Relaxed structures: AcCN2F

One point defect at a time was put into AcCN2F: F vacancy; C interstitial. The perfect cell has 40 atoms. Its lattice was held, and the atoms relaxed.

AcCN2F (P21/m), relaxed in HSE06:
{"group": "P2_1/m", "cell": {"a": 5.477, "b": 4.138, "c": 6.677, "beta": 103.96}, "sites": [["Ac", "2e", 0.1881, 0.75, 0.2966], ["C", "2e", 0.3318, 0.75, 0.814], ["F", "2e", 0.1612, 0.25, 0.5234], ["N", "2e", 0.1507, 0.75, 0.8914], ["N", "2e", 0.4951, 0.25, 0.2724]]}

AcCN2F (P21/m), relaxed in r2SCAN+rVV10:
{"group": "P2_1/m", "cell": {"a": 5.402, "b": 4.154, "c": 6.659, "beta": 105.52}, "sites": [["Ac", "2e", 0.1881, 0.75, 0.2984], ["C", "2e", 0.3357, 0.75, 0.8167], ["F", "2e", 0.1701, 0.25, 0.5298], ["N", "2e", 0.1518, 0.75, 0.8924], ["N", "2e", 0.4905, 0.25, 0.2699]]}

A neutral F vacancy in AcCN2F (P21/m), 40-atom cell, spin-polarized, relaxed in HSE06:
39
Lattice="0 -8.2768 0 3.857 -4.1384 6.4846 -7.0969 0 6.4694" pbc="T T T"
Ac 0.566 -5.173 1.929
Ac 0.556 -1.035 1.916
F -1.637 -5.173 3.093
F -1.636 -1.035 3.093
F 0.045 -7.243 3.392
F 0.045 -3.103 3.392
Ac -2.161 -7.241 4.55
Ac -2.161 -3.105 4.55
N 1.573 -9.311 4.709
N -3.903 -5.173 4.666
N 1.603 -5.173 4.714
N -3.884 -1.035 4.712
C -4.982 -1.035 5.246
C 0.49 -9.311 5.275
C -4.978 -5.173 5.252
C 0.514 -5.173 5.272
N -6.112 -1.035 5.722
N -0.624 -9.311 5.784
N -6.083 -5.173 5.777
N -0.602 -5.173 5.774
N 2.849 -11.389 7.197
N -2.618 -7.222 7.172
N 2.849 -7.234 7.197
N -2.618 -3.124 7.172
C 1.733 -11.382 7.701
C -3.725 -7.221 7.693
C 1.733 -7.241 7.701
C -3.725 -3.125 7.693
N 0.647 -11.376 8.263
N -4.812 -7.241 8.257
N 0.647 -7.247 8.263
N -4.812 -3.105 8.257
Ac -1.074 -9.311 8.403
Ac -1.08 -5.173 8.399
F -3.267 -9.311 9.571
F -1.625 -11.419 9.856
F -1.625 -7.204 9.856
Ac -3.804 -11.378 11.039
Ac -3.804 -7.244 11.039

A neutral F vacancy in AcCN2F (P21/m), 40-atom cell, spin-polarized, relaxed in PBEsol:
39
Lattice="0 -8.2325 0 3.7604 -4.1163 6.3594 -7.0911 0 6.4461" pbc="T T T"
Ac 0.528 -5.145 1.902
Ac 0.532 -1.029 1.893
F -1.675 -5.145 3.034
F -1.666 -1.029 3.035
F 0.031 -7.205 3.374
F 0.031 -3.086 3.374
Ac -2.178 -7.201 4.497
Ac -2.178 -3.09 4.497
N 1.531 -9.262 4.632
N -3.892 -5.145 4.639
N 1.568 -5.145 4.619
N -3.869 -1.029 4.683
C 0.44 -9.262 5.205
C -4.974 -5.145 5.233
C 0.473 -5.145 5.19
C -4.974 -1.029 5.225
N -0.684 -9.262 5.715
N -0.65 -5.145 5.701
N -6.117 -1.029 5.697
N -6.093 -5.145 5.754
N 2.761 -11.33 7.066
N -2.651 -7.174 7.094
N 2.761 -7.194 7.066
N -2.651 -3.117 7.094
C 1.635 -11.322 7.572
C -3.765 -7.164 7.624
C 1.635 -7.201 7.572
C -3.765 -3.127 7.624
N 0.542 -11.315 8.142
N 0.542 -7.208 8.142
N -4.861 -7.191 8.193
N -4.861 -3.099 8.193
Ac -1.156 -9.262 8.305
Ac -1.147 -5.145 8.3
F -3.357 -9.262 9.435
F -1.685 -11.356 9.763
F -1.685 -7.167 9.763
Ac -3.868 -11.311 10.916
Ac -3.868 -7.212 10.916

A neutral F vacancy in AcCN2F (P21/m), 40-atom cell, spin-polarized, relaxed in r2SCAN:
39
Lattice="0 -8.316 0 3.7926 -4.158 6.4409 -7.1141 0 6.5063" pbc="T T T"
Ac 0.534 -5.198 1.92
Ac 0.544 -1.04 1.918
F -1.68 -5.198 3.075
F -1.661 -1.04 3.082
F 0.036 -7.274 3.402
F 0.036 -3.121 3.402
Ac -2.184 -7.275 4.548
Ac -2.184 -3.12 4.548
N 1.541 -9.356 4.686
N -3.911 -5.198 4.697
N 1.569 -5.198 4.694
N -3.891 -1.039 4.727
C 0.459 -9.356 5.264
C -4.989 -5.198 5.286
C 0.48 -5.198 5.261
C -4.986 -1.04 5.279
N -0.657 -9.356 5.779
N -6.102 -5.197 5.806
N -0.639 -5.198 5.767
N -6.116 -1.04 5.765
N 2.778 -11.445 7.155
N -2.665 -7.261 7.171
N 2.778 -7.266 7.155
N -2.665 -3.134 7.171
C 1.66 -11.44 7.662
C -3.775 -7.251 7.695
C 1.66 -7.271 7.662
C -3.775 -3.144 7.695
N 0.574 -11.436 8.234
N 0.574 -7.275 8.234
N -4.862 -7.266 8.268
N -4.862 -3.129 8.268
Ac -1.135 -9.356 8.397
Ac -1.144 -5.197 8.397
F -3.349 -9.356 9.545
F -1.669 -11.462 9.864
F -1.669 -7.249 9.864
Ac -3.866 -11.433 11.034
Ac -3.866 -7.278 11.034

A neutral F vacancy in AcCN2F (P21/m), 40-atom cell, spin-polarized, relaxed in r2SCAN+rVV10:
39
Lattice="0 -8.3078 0 3.7076 -4.1539 6.3662 -7.096 0 6.5141" pbc="T T T"
Ac 0.505 -5.192 1.902
Ac 0.526 -1.038 1.902
F -1.711 -5.192 3.045
F -1.68 -1.038 3.056
F 0.032 -7.266 3.397
F 0.032 -3.119 3.397
Ac -2.194 -7.269 4.528
Ac -2.194 -3.116 4.528
N 1.504 -9.346 4.655
N -3.896 -5.192 4.71
N 1.53 -5.192 4.659
N -3.877 -1.038 4.731
C 0.425 -9.346 5.236
C 0.443 -5.192 5.23
C -4.975 -5.192 5.297
C -4.969 -1.038 5.288
N -0.677 -5.192 5.736
N -0.691 -9.346 5.75
N -6.091 -5.192 5.81
N -6.099 -1.038 5.773
N 2.694 -11.436 7.077
N -2.694 -7.257 7.135
N 2.694 -7.257 7.077
N -2.694 -3.127 7.135
C 1.575 -11.433 7.585
C 1.575 -7.26 7.585
C -3.806 -7.243 7.657
C -3.806 -3.142 7.657
N 0.492 -11.429 8.162
N -4.893 -7.255 8.23
N 0.492 -7.263 8.162
N -4.893 -3.13 8.23
Ac -1.191 -9.346 8.352
Ac -1.205 -5.192 8.352
F -3.419 -9.346 9.476
F -1.708 -11.445 9.828
F -1.708 -7.248 9.828
Ac -3.913 -11.422 10.978
Ac -3.913 -7.271 10.978

A neutral C interstitial in AcCN2F (P21/m), 40-atom cell, spin-polarized, relaxed in HSE06:
41
Lattice="0 -8.2768 0 3.857 -4.1384 6.4846 -7.0969 0 6.4694" pbc="T T T"
Ac 0.603 -1.031 1.802
Ac 0.718 -5.17 2.043
F -1.414 -5.17 3.039
F -1.513 -1.031 3.1
F 0.207 -7.253 3.399
F 0.207 -3.087 3.399
N -3.513 -5.17 4.426
Ac -2.021 -7.286 4.507
Ac -2.021 -3.053 4.507
N -3.832 -1.031 4.647
N 1.561 -9.308 4.65
N 1.585 -5.17 4.731
C -4.533 -5.17 5.102
C -4.937 -1.031 5.174
C 0.512 -9.308 5.26
C 0.512 -5.17 5.318
C -5.692 -5.171 5.622
N -6.071 -1.031 5.633
N -0.586 -9.308 5.809
N -0.594 -5.17 5.828
N -2.568 -7.242 7.111
N -2.568 -3.098 7.111
N 2.802 -11.597 7.182
N 2.802 -7.019 7.182
C -3.696 -7.26 7.582
C -3.696 -3.08 7.582
C 1.717 -11.49 7.722
C 1.717 -7.126 7.722
N -4.799 -7.272 8.105
N -4.799 -3.068 8.105
N 0.65 -11.395 8.326
N 0.65 -7.222 8.327
Ac -1.061 -9.308 8.397
Ac -1.105 -5.17 8.43
F -3.439 -5.17 9.452
F -3.279 -9.308 9.573
F -1.666 -11.388 9.853
F -1.666 -7.229 9.853
Ac -3.878 -7.223 11.011
Ac -3.879 -3.117 11.01
N -3.011 -9.309 12.483

A neutral C interstitial in AcCN2F (P21/m), 40-atom cell, spin-polarized, relaxed in PBEsol:
41
Lattice="0 -8.2325 0 3.7604 -4.1163 6.3594 -7.0911 0 6.4461" pbc="T T T"
Ac 0.594 -1.026 1.785
Ac 0.678 -5.142 2
F -1.45 -5.142 2.986
F -1.522 -1.026 3.05
F 0.217 -7.201 3.389
F 0.218 -3.084 3.39
N -3.507 -5.142 4.393
Ac -2.029 -7.244 4.455
Ac -2.029 -3.041 4.455
N 1.509 -9.258 4.552
N -3.818 -1.026 4.618
N 1.552 -5.143 4.693
C -4.524 -5.142 5.093
C 0.464 -9.258 5.188
C -4.931 -1.026 5.15
C 0.464 -5.143 5.268
C -5.698 -5.143 5.6
N -6.078 -1.026 5.608
N -0.636 -9.258 5.754
N -0.661 -5.142 5.763
N -2.598 -7.198 7.028
N -2.597 -3.087 7.028
N 2.731 -11.505 7.069
N 2.732 -7.013 7.07
C -3.74 -7.215 7.492
C -3.74 -3.069 7.492
C 1.629 -11.415 7.603
C 1.629 -7.103 7.604
N -4.853 -7.227 8.016
N -4.853 -3.057 8.015
N 0.551 -11.335 8.21
N 0.551 -7.182 8.209
Ac -1.145 -9.258 8.308
Ac -1.188 -5.142 8.334
F -3.534 -5.142 9.321
F -3.38 -9.258 9.425
F -1.739 -11.324 9.754
F -1.738 -7.193 9.754
Ac -3.951 -7.184 10.882
Ac -3.952 -3.101 10.881
N -3.13 -9.259 12.319

A neutral C interstitial in AcCN2F (P21/m), 40-atom cell, spin-polarized, relaxed in r2SCAN:
41
Lattice="0 -8.316 0 3.7926 -4.158 6.4409 -7.1141 0 6.5063" pbc="T T T"
Ac 0.606 -1.036 1.801
Ac 0.699 -5.194 2.02
F -1.429 -5.193 3.035
F -1.516 -1.037 3.095
F 0.233 -7.279 3.418
F 0.239 -3.11 3.423
N -3.518 -5.193 4.427
Ac -2.03 -7.317 4.504
Ac -2.028 -3.071 4.504
N 1.517 -9.35 4.64
N -3.844 -1.036 4.663
N 1.556 -5.197 4.754
C -4.528 -5.194 5.127
C -4.95 -1.036 5.197
C 0.472 -9.351 5.265
C 0.477 -5.196 5.333
C -5.696 -5.196 5.632
N -6.09 -1.036 5.656
N -0.626 -9.351 5.821
N -0.639 -5.194 5.832
N -2.609 -7.269 7.101
N -2.608 -3.119 7.101
N 2.745 -11.623 7.164
N 2.749 -7.086 7.167
C -3.744 -7.29 7.565
C -3.744 -3.098 7.565
C 1.649 -11.531 7.7
C 1.652 -7.176 7.7
N -4.852 -7.303 8.087
N -4.851 -3.085 8.086
N 0.579 -11.449 8.307
N 0.58 -7.255 8.305
Ac -1.14 -9.352 8.397
Ac -1.179 -5.194 8.427
F -3.546 -5.195 9.431
F -3.393 -9.352 9.538
F -1.744 -11.437 9.851
F -1.742 -7.267 9.851
Ac -3.96 -7.258 11.01
Ac -3.964 -3.131 11.008
N -3.082 -9.356 12.453

A neutral C interstitial in AcCN2F (P21/m), 40-atom cell, spin-polarized, relaxed in r2SCAN+rVV10:
41
Lattice="0 -8.3078 0 3.7076 -4.1539 6.3662 -7.096 0 6.5141" pbc="T T T"
Ac 0.602 -1.035 1.789
Ac 0.674 -5.189 1.992
F -1.441 -5.189 3.016
F -1.517 -1.035 3.073
F 0.256 -7.265 3.421
F 0.257 -3.114 3.422
N -3.501 -5.189 4.413
Ac -2.028 -7.31 4.483
Ac -2.028 -3.069 4.483
N 1.468 -9.343 4.613
N -3.832 -1.035 4.664
N 1.522 -5.19 4.752
C -4.499 -5.189 5.132
C 0.431 -9.343 5.247
C -4.938 -1.035 5.201
C 0.44 -5.19 5.321
C -5.671 -5.19 5.624
N -6.079 -1.035 5.658
N -0.667 -9.343 5.805
N -0.682 -5.189 5.809
N 2.671 -11.582 7.106
N -2.635 -7.256 7.059
N 2.672 -7.105 7.107
N -2.635 -3.122 7.059
C -3.776 -7.277 7.512
C -3.776 -3.102 7.511
C 1.571 -11.505 7.636
C 1.571 -7.181 7.636
N -4.886 -7.289 8.024
N -4.886 -3.089 8.024
N 0.5 -11.438 8.243
N 0.5 -7.249 8.242
Ac -1.213 -9.343 8.355
Ac -1.246 -5.189 8.383
F -3.626 -5.189 9.37
F -3.49 -9.343 9.458
F -1.807 -11.422 9.808
F -1.806 -7.265 9.808
Ac -4.021 -7.25 10.96
Ac -4.021 -3.129 10.96
N -3.141 -9.344 12.372
